Relaxed structures: Mo3S2Se3Te

Sheets with different numbers of (001) layers were taken from layered Mo3S2Se3Te, stacked as in the bulk. Indices refer to the conventional cell of the ordered crystal (Cm). Each sheet stands free in vacuum, and its atoms and in-plane lattice relaxed.

Mo3S2Se3Te (Cm), relaxed in rVV10:
{"group": "Cm", "cell": {"a": 17.36, "b": 3.352, "c": 6.83, "beta": 106.15}, "sites": [["Mo", "2a", 0.0546, 0.5, 0.99], ["Mo", "2a", 0.2227, 0, 0.993], ["Mo", "2a", 0.386, 0.5, 0.9858], ["S", "2a", 0.0866, 0, 0.7641], ["S", "2a", 0.25, 0.5, 0.759], ["Se", "2a", 0.3069, 0.5, 0.2514], ["Se", "2a", 0.4148, 0, 0.7281], ["Se", "2a", 0.4694, 0, 0.243], ["Te", "2a", 0.1426, 0, 0.2885]]}

Mo3S2Se3Te (Cm), relaxed in r2SCAN+D3(BJ)-ATM+SOC:
{"group": "Cm", "cell": {"a": 17.107, "b": 3.302, "c": 6.862, "beta": 105.89}, "sites": [["Mo", "2a", 0.0546, 0.5, 0.9909], ["Mo", "2a", 0.2228, 0, 0.9936], ["Mo", "2a", 0.386, 0.5, 0.986], ["S", "2a", 0.0871, 0, 0.7692], ["S", "2a", 0.2503, 0.5, 0.7635], ["Se", "2a", 0.3065, 0.5, 0.2454], ["Se", "2a", 0.4154, 0, 0.7348], ["Se", "2a", 0.4688, 0, 0.2372], ["Te", "2a", 0.1421, 0, 0.2824]]}

A sheet of Mo3S2Se3Te (Cm), 1 layer, relaxed in r2SCAN+D3(BJ):
9
Lattice="8.697 0.0005 0 -0.6252 3.2373 0 0 0 16.6767" pbc="T T F"
Se 0.611 1.797 6.523
S 3.763 0.727 6.719
S 6.182 2.873 6.768
Mo 1.887 0.364 8.18
Mo 7.452 1.439 8.23
Mo 4.322 2.514 8.251
Se 0.657 1.806 9.84
Se 3.686 0.712 9.907
Te 6.209 2.878 10.156

A sheet of Mo3S2Se3Te (Cm), 1 layer, relaxed in rVV10:
9
Lattice="8.8195 -0.0003 0 -0.6343 3.2846 0 0 0 16.6767" pbc="T T F"
Se 0.618 1.823 6.489
S 3.817 0.737 6.697
S 6.269 2.914 6.746
Mo 1.914 0.37 8.176
Mo 7.555 1.459 8.226
Mo 4.384 2.55 8.249
Se 3.738 0.722 9.937
Se 0.666 1.832 9.866
Te 6.297 2.92 10.188

A sheet of Mo3S2Se3Te (Cm), 1 layer, relaxed in r2SCAN+D3(BJ)-ATM+SOC:
9
Lattice="8.7012 0.0003 0 -0.6255 3.2392 0 0 0 16.6767" pbc="T T F"
Se 0.611 1.798 6.524
S 3.765 0.727 6.719
S 6.185 2.874 6.769
Mo 1.888 0.365 8.18
Mo 7.456 1.44 8.23
Mo 4.324 2.515 8.251
Se 0.657 1.807 9.839
Se 3.688 0.712 9.906
Te 6.212 2.88 10.155

A sheet of Mo3S2Se3Te (Cm), 2 layers, relaxed in r2SCAN+D3(BJ):
18
Lattice="8.6972 0.0006 0 -0.6251 3.2372 0 0 0 23.2401" pbc="T T F"
Se 0.612 1.797 6.521
S 3.755 0.725 6.711
S 6.178 2.872 6.754
Mo 1.883 0.364 8.181
Mo 7.449 1.438 8.217
Mo 4.318 2.513 8.239
Se 0.646 1.804 9.839
Se 3.69 0.713 9.899
Te 6.206 2.877 10.136
Se 2.452 2.152 13.097
S 5.596 1.081 13.295
S 8.027 3.229 13.336
Mo 3.724 0.719 14.757
Mo 0.596 1.794 14.801
Mo 6.163 2.869 14.821
Se 2.494 2.161 16.416
Se 5.528 1.068 16.477
Te 8.049 3.233 16.724

A sheet of Mo3S2Se3Te (Cm), 2 layers, relaxed in rVV10:
18
Lattice="8.8272 -0.0003 0 -0.6348 3.2873 0 0 0 23.2401" pbc="T T F"
Se 0.62 1.825 6.468
S 3.811 0.736 6.671
S 6.269 2.916 6.713
Mo 1.911 0.369 8.159
Mo 7.558 1.459 8.194
Mo 4.382 2.551 8.218
Se 0.654 1.831 9.847
Se 3.745 0.723 9.91
Te 6.299 2.921 10.15
Se 2.487 2.185 13.078
S 5.681 1.097 13.293
S 8.147 3.278 13.333
Mo 3.78 0.73 14.771
Mo 0.604 1.822 14.816
Mo 6.256 2.913 14.839
Se 5.61 1.083 16.527
Se 2.531 2.194 16.46
Te 8.171 3.283 16.775

A sheet of Mo3S2Se3Te (Cm), 2 layers, relaxed in r2SCAN+D3(BJ)-ATM+SOC:
18
Lattice="8.7052 0.0005 0 -0.6258 3.2404 0 0 0 23.2401" pbc="T T F"
Se 0.611 1.799 6.484
S 3.758 0.726 6.676
S 6.182 2.875 6.72
Mo 1.884 0.364 8.144
Mo 7.454 1.44 8.182
Mo 4.321 2.515 8.203
Se 0.647 1.805 9.801
Se 3.691 0.713 9.862
Te 6.21 2.88 10.102
Se 2.455 2.155 13.133
S 5.603 1.082 13.331
S 8.035 3.232 13.374
Mo 3.729 0.72 14.792
Mo 0.597 1.796 14.837
Mo 6.169 2.872 14.857
Se 5.534 1.069 16.513
Se 2.498 2.163 16.45
Te 8.057 3.237 16.76
